Relaxed structures: Y8SbAs3Te4

One point defect at a time was put into Y8SbAs3Te4: As vacancy; H interstitial. The perfect cell has 32 atoms. Its lattice was held, and the atoms relaxed.

A neutral As vacancy in Y8SbAs3Te4 (R-3m), 32-atom cell, relaxed in r2SCAN:
{"group": "C2/m", "cell": {"a": 14.724, "b": 8.501, "c": 14.995, "beta": 109.1}, "sites": [["As", "2b", 0, 0.5, 0], ["As", "4e", 0.25, 0.25, 0], ["As", "4f", 0.25, 0.25, 0.5], ["Sb", "2a", 0, 0, 0], ["Sb", "2d", 0, 0.5, 0.5], ["Te", "4i", 0.2494, 0, 0.7496], ["Te", "4i", 0.2495, 0, 0.252], ["Te", "8j", 0.0002, 0.2488, 0.749], ["Y", "4i", 0.1298, 0.5, 0.8903], ["Y", "4i", 0.1323, 0, 0.3928], ["Y", "4i", 0.1355, 0, 0.8884], ["Y", "4i", 0.1365, 0.5, 0.3902], ["Y", "8j", 0.1233, 0.2594, 0.1125], ["Y", "8j", 0.1263, 0.2461, 0.6128]]}

A neutral As vacancy in Y8SbAs3Te4 (R-3m), 32-atom cell, relaxed in PBEsol:
{"group": "C2/m", "cell": {"a": 14.523, "b": 8.385, "c": 14.795, "beta": 109.1}, "sites": [["As", "2b", 0, 0.5, 0], ["As", "4e", 0.25, 0.25, 0], ["As", "4f", 0.25, 0.25, 0.5], ["Sb", "2a", 0, 0, 0], ["Sb", "2d", 0, 0.5, 0.5], ["Te", "4i", 0.2494, 0, 0.7495], ["Te", "4i", 0.2496, 0, 0.2521], ["Te", "8j", 0.0001, 0.2489, 0.749], ["Y", "4i", 0.1296, 0.5, 0.8895], ["Y", "4i", 0.1319, 0, 0.3917], ["Y", "4i", 0.1351, 0, 0.8875], ["Y", "4i", 0.136, 0.5, 0.3891], ["Y", "8j", 0.1236, 0.2592, 0.1133], ["Y", "8j", 0.1263, 0.246, 0.6137]]}

A neutral H interstitial in Y8SbAs3Te4 (R-3m), 32-atom cell, relaxed in r2SCAN:
{"group": "R3m", "cell": {"a": 8.501, "c": 42.507}, "sites": [["As", "9b", 0.1677, 0.3354, 0.8295], ["As", "9b", 0.1747, 0.3495, 0.3309], ["H", "3a", 0, 0, 0.3097], ["Sb", "3a", 0, 0, 0.4948], ["Sb", "3a", 0, 0, 0.9942], ["Te", "3a", 0, 0, 0.2431], ["Te", "3a", 0, 0, 0.7455], ["Te", "9b", 0.1685, 0.337, 0.58], ["Te", "9b", 0.1688, 0.3377, 0.0795], ["Y", "3a", 0, 0, 0.1262], ["Y", "3a", 0, 0, 0.3629], ["Y", "3a", 0, 0, 0.6256], ["Y", "3a", 0, 0, 0.8653], ["Y", "9b", 0.004, 0.502, 0.3674], ["Y", "9b", 0.0057, 0.5028, 0.8662], ["Y", "9b", 0.1745, 0.3491, 0.4589], ["Y", "9b", 0.1823, 0.3646, 0.9602]]}

A neutral H interstitial in Y8SbAs3Te4 (R-3m), 32-atom cell, relaxed in PBEsol:
{"group": "R3m", "cell": {"a": 8.385, "c": 41.942}, "sites": [["As", "9b", 0.1677, 0.3355, 0.8315], ["As", "9b", 0.1744, 0.3487, 0.3329], ["H", "3a", 0, 0, 0.3118], ["Sb", "3a", 0, 0, 0.4968], ["Sb", "3a", 0, 0, 0.996], ["Te", "3a", 0, 0, 0.2452], ["Te", "3a", 0, 0, 0.7474], ["Te", "9b", 0.1688, 0.3377, 0.5821], ["Te", "9b", 0.1691, 0.3382, 0.0816], ["Y", "3a", 0, 0, 0.1279], ["Y", "3a", 0, 0, 0.3654], ["Y", "3a", 0, 0, 0.6274], ["Y", "3a", 0, 0, 0.8676], ["Y", "9b", 0.0038, 0.5019, 0.3697], ["Y", "9b", 0.0054, 0.5027, 0.8685], ["Y", "9b", 0.1746, 0.3491, 0.4607], ["Y", "9b", 0.182, 0.364, 0.9619]]}
